Relaxed structures: V6NiSi

In V6NiSi, every Si atom was replaced by Ge or Sn. Each began in the structure of V6NiSi, and the atoms and the lattice relaxed within its symmetry.

V6NiSi (Pm-3), spin-polarized, relaxed in PBEsol (VASP):
{"group": "Pm-3", "cell": {"a": 4.632}, "sites": [["Ni", "1a", 0, 0, 0], ["Si", "1b", 0.5, 0.5, 0.5], ["V", "6g", 0, 0.2481, 0.5]]}
